Relaxed structures: WTiO4

Biaxial strain was applied to WTiO4 in the (001) plane. Positive strain is tensile. The atoms and the rest of the lattice relaxed, so that the only stress is the imposed one.

WTiO4 (I-4m2), relaxed in LDA (GPAW):
{"group": "I-4m2", "cell": {"a": 3.865, "c": 8.42}, "sites": [["O", "4e", 0, 0, 0.2459], ["O", "4f", 0, 0.5, 0.5098], ["Ti", "2a", 0, 0, 0], ["W", "2d", 0, 0.5, 0.75]]}

WTiO4 (I-4m2), relaxed in rSCAN (VASP):
{"group": "I-4m2", "cell": {"a": 3.903, "c": 8.601}, "sites": [["O", "4e", 0, 0, 0.2436], ["O", "4f", 0, 0.5, 0.5121], ["Ti", "2a", 0, 0, 0], ["W", "2d", 0, 0.5, 0.75]]}

WTiO4 (I-4m2), relaxed in PBE (CP2K):
{"group": "I-4m2", "cell": {"a": 3.92, "c": 8.704}, "sites": [["O", "4e", 0, 0, 0.243], ["O", "4f", 0, 0.5, 0.5152], ["Ti", "2a", 0, 0, 0], ["W", "2d", 0, 0.5, 0.75]]}

WTiO4 (I-4m2), -1.5% biaxial strain in the (001) plane, relaxed in r2SCAN (VASP):
{"group": "I-4m2", "cell": {"a": 3.852, "c": 8.691}, "sites": [["O", "4e", 0, 0, 0.2439], ["O", "4f", 0, 0.5, 0.5122], ["Ti", "2a", 0, 0, 0], ["W", "2d", 0, 0.5, 0.75]]}

WTiO4 (I-4m2), -1.5% biaxial strain in the (001) plane, relaxed in LDA (GPAW):
{"group": "I-4m2", "cell": {"a": 3.807, "c": 8.466}, "sites": [["O", "4e", 0, 0, 0.2464], ["O", "4f", 0, 0.5, 0.5096], ["Ti", "2a", 0, 0, 0], ["W", "2d", 0, 0.5, 0.75]]}

WTiO4 (I-4m2), -1.5% biaxial strain in the (001) plane, relaxed in rSCAN (VASP):
{"group": "I-4m2", "cell": {"a": 3.844, "c": 8.654}, "sites": [["O", "4e", 0, 0, 0.2441], ["O", "4f", 0, 0.5, 0.512], ["Ti", "2a", 0, 0, 0], ["W", "2d", 0, 0.5, 0.75]]}

WTiO4 (I-4m2), -1.5% biaxial strain in the (001) plane, relaxed in PBE (CP2K):
{"group": "I-4m2", "cell": {"a": 3.861, "c": 8.763}, "sites": [["O", "4e", 0, 0, 0.2435], ["O", "4f", 0, 0.5, 0.5151], ["Ti", "2a", 0, 0, 0], ["W", "2d", 0, 0.5, 0.75]]}

WTiO4 (I-4m2), +1.5% biaxial strain in the (001) plane, relaxed in r2SCAN (VASP):
{"group": "I-4m2", "cell": {"a": 3.97, "c": 8.59}, "sites": [["O", "4e", 0, 0, 0.2427], ["O", "4f", 0, 0.5, 0.5128], ["Ti", "2a", 0, 0, 0], ["W", "2d", 0, 0.5, 0.75]]}

WTiO4 (I-4m2), +1.5% biaxial strain in the (001) plane, relaxed in LDA (GPAW):
{"group": "I-4m2", "cell": {"a": 3.922, "c": 8.375}, "sites": [["O", "4e", 0, 0, 0.2454], ["O", "4f", 0, 0.5, 0.5101], ["Ti", "2a", 0, 0, 0], ["W", "2d", 0, 0.5, 0.75]]}

WTiO4 (I-4m2), +1.5% biaxial strain in the (001) plane, relaxed in rSCAN (VASP):
{"group": "I-4m2", "cell": {"a": 3.962, "c": 8.552}, "sites": [["O", "4e", 0, 0, 0.2429], ["O", "4f", 0, 0.5, 0.5125], ["Ti", "2a", 0, 0, 0], ["W", "2d", 0, 0.5, 0.75]]}

WTiO4 (I-4m2), +1.5% biaxial strain in the (001) plane, relaxed in PBE (CP2K):
{"group": "I-4m2", "cell": {"a": 3.979, "c": 8.653}, "sites": [["O", "4e", 0, 0, 0.2423], ["O", "4f", 0, 0.5, 0.5156], ["Ti", "2a", 0, 0, 0], ["W", "2d", 0, 0.5, 0.75]]}

WTiO4 (I-4m2), +3% biaxial strain in the (001) plane, relaxed in r2SCAN (VASP):
{"group": "I-4m2", "cell": {"a": 4.028, "c": 8.547}, "sites": [["O", "4e", 0, 0, 0.2419], ["O", "4f", 0, 0.5, 0.5135], ["Ti", "2a", 0, 0, 0], ["W", "2d", 0, 0.5, 0.75]]}

WTiO4 (I-4m2), +3% biaxial strain in the (001) plane, relaxed in LDA (GPAW):
{"group": "I-4m2", "cell": {"a": 3.98, "c": 8.339}, "sites": [["O", "4e", 0, 0, 0.2448], ["O", "4f", 0, 0.5, 0.5107], ["Ti", "2a", 0, 0, 0], ["W", "2d", 0, 0.5, 0.75]]}

WTiO4 (I-4m2), +3% biaxial strain in the (001) plane, relaxed in rSCAN (VASP):
{"group": "I-4m2", "cell": {"a": 4.02, "c": 8.508}, "sites": [["O", "4e", 0, 0, 0.2422], ["O", "4f", 0, 0.5, 0.5131], ["Ti", "2a", 0, 0, 0], ["W", "2d", 0, 0.5, 0.75]]}

WTiO4 (I-4m2), +3% biaxial strain in the (001) plane, relaxed in PBE (CP2K):
{"group": "I-4m2", "cell": {"a": 4.038, "c": 8.609}, "sites": [["O", "4e", 0, 0, 0.2414], ["O", "4f", 0, 0.5, 0.5163], ["Ti", "2a", 0, 0, 0], ["W", "2d", 0, 0.5, 0.75]]}

WTiO4 (I-4m2), +3% biaxial strain in the (001) plane, other dimensions held, relaxed in r2SCAN (VASP):
{"group": "I-4m2", "cell": {"a": 4.028, "c": 8.638}, "sites": [["O", "4e", 0, 0, 0.2405], ["O", "4f", 0, 0.5, 0.5154], ["Ti", "2a", 0, 0, 0], ["W", "2d", 0, 0.5, 0.75]]}

WTiO4 (I-4m2), +3% biaxial strain in the (001) plane, other dimensions held, relaxed in LDA (GPAW):
{"group": "I-4m2", "cell": {"a": 3.98, "c": 8.421}, "sites": [["O", "4e", 0, 0, 0.2435], ["O", "4f", 0, 0.5, 0.5125], ["Ti", "2a", 0, 0, 0], ["W", "2d", 0, 0.5, 0.75]]}

WTiO4 (I-4m2), +3% biaxial strain in the (001) plane, other dimensions held, relaxed in rSCAN (VASP):
{"group": "I-4m2", "cell": {"a": 4.02, "c": 8.601}, "sites": [["O", "4e", 0, 0, 0.2408], ["O", "4f", 0, 0.5, 0.5151], ["Ti", "2a", 0, 0, 0], ["W", "2d", 0, 0.5, 0.75]]}

WTiO4 (I-4m2), +3% biaxial strain in the (001) plane, other dimensions held, relaxed in PBE (CP2K):
{"group": "I-4m2", "cell": {"a": 4.038, "c": 8.704}, "sites": [["O", "4e", 0, 0, 0.24], ["O", "4f", 0, 0.5, 0.5184], ["Ti", "2a", 0, 0, 0], ["W", "2d", 0, 0.5, 0.75]]}
